Relaxed structures: GaAlP2

One point defect at a time was put into GaAlP2: Ga-on-Al antisite; P vacancy (next to 3 Ga and 1 P). The perfect cell has 28 atoms. Its lattice was held, and the atoms relaxed.

A neutral Ga-on-Al antisite in GaAlP2 (R3m), 28-atom cell, relaxed in PBEsol (VASP):
{"group": "R3", "cell": {"a": 10.155, "c": 19.323}, "sites": [["Al", "9b", 0.0477, 0.8094, 0.9586], ["Al", "9b", 0.1426, 0.4281, 0.292], ["Ga", "3a", 0, 0, 0.2947], ["Ga", "3a", 0, 0, 0.4223], ["Ga", "9b", 0.0473, 0.8099, 0.0884], ["Ga", "9b", 0.1422, 0.4289, 0.4219], ["P", "3a", 0, 0, 0.7997], ["P", "3a", 0, 0, 0.9142], ["P", "9b", 0.0478, 0.8098, 0.5807], ["P", "9b", 0.0478, 0.8091, 0.4661], ["P", "9b", 0.1432, 0.4291, 0.8004], ["P", "9b", 0.1443, 0.4302, 0.9149]]}

A neutral P vacancy (next to 3 Ga and 1 P) in GaAlP2 (R3m), 28-atom cell, spin-polarized, relaxed in PBEsol (VASP):
{"group": "R3", "cell": {"a": 10.155, "c": 19.323}, "sites": [["Al", "3a", 0, 0, 0.7228], ["Al", "9b", 0.0446, 0.8274, 0.3846], ["Al", "9b", 0.1458, 0.4307, 0.7205], ["Ga", "3a", 0, 0, 0.8519], ["Ga", "9b", 0.0503, 0.8135, 0.5163], ["Ga", "9b", 0.1423, 0.4294, 0.8511], ["P", "3a", 0, 0, 0.3176], ["P", "9b", 0.0481, 0.8071, 0.8973], ["P", "9b", 0.0498, 0.8061, 0.0116], ["P", "9b", 0.1428, 0.4257, 0.3465], ["P", "9b", 0.1445, 0.4263, 0.2319]]}
